Crystal record: Ru5Pt2 (Immm)

The starting structure is that of Ru (Fm-3m), with 2/7 of the Ru replaced by Pt in one ordered arrangement.

Method
Our DFT code relaxed the cell in r2SCAN, with our DFT code's soft PAW datasets, plane waves to 500 eV, Gaussian smearing of 0.1 eV. That geometry also served for the hybrid HSE06 (our DFT code). A copy was also relaxed with PBEsol (our DFT code).

Computing times, on virtual CPUs of a shared AMD EPYC server
Method | k-points | One run
r2SCAN (our DFT code) | 14×14×14 | 2.1 min on 2 CPUs
r2SCAN (VASP) | 14×14×14 | not given
PBEsol (our DFT code) | 14×14×14 | 67 s on 2 CPUs
r2SCAN+SOC (our DFT code) | 14×14×14 | 72 s on 8 CPUs
HSE06 (our DFT code) | 13×13×13 | 78 s on 16 CPUs
One run is the wall time to compute the 7-atom cell from scratch, at fixed geometry with those k-points, plus any analysis of its bands, orbitals and charges, which differs between methods.

HSE06 tends to make a metal's bands too wide and its moments too large, so a GGA is often nearer to measurement. The density of states is a broadened average over interpolated bands, and can be 20% or more from the value at the Fermi level itself.

Structure
The crystal is orthorhombic (Immm). Its primitive cell in POSCAR format:
Ru5Pt2
1.0
-2.6968 0 0
0 3.8095 0
1.3484 -1.9048 -9.558
Ru Pt
5 2
Direct
0.1363 0.1363 0.2727
0 0 0
0.8637 0.8637 0.7273
0.5691 0.5691 0.1381
0.4309 0.4309 0.8619
0.2892 0.2892 0.5784
0.7108 0.7108 0.4216

Properties
Formation energy (eV/atom): r2SCAN gives 0.035, PBEsol gives 0.033
Volume per atom (Å³): r2SCAN gives 14.03, PBEsol gives 13.82
Bulk modulus (GPa): PBEsol gives 324
Density of states at E_F (states/eV per atom): r2SCAN gives 1.01, HSE06 gives 0.80, PBEsol gives 1.03
Shear modulus (GPa): PBEsol gives 187
Debye temperature from elasticity (K): PBEsol gives 481

It has no band gap in r2SCAN, and the states at the Fermi level are mainly Ru d. It has none in HSE06 either.

Stability
At 0 K, PBEsol finds no imaginary vibration at the zone centre. In r2SCAN it is unstable against its elements.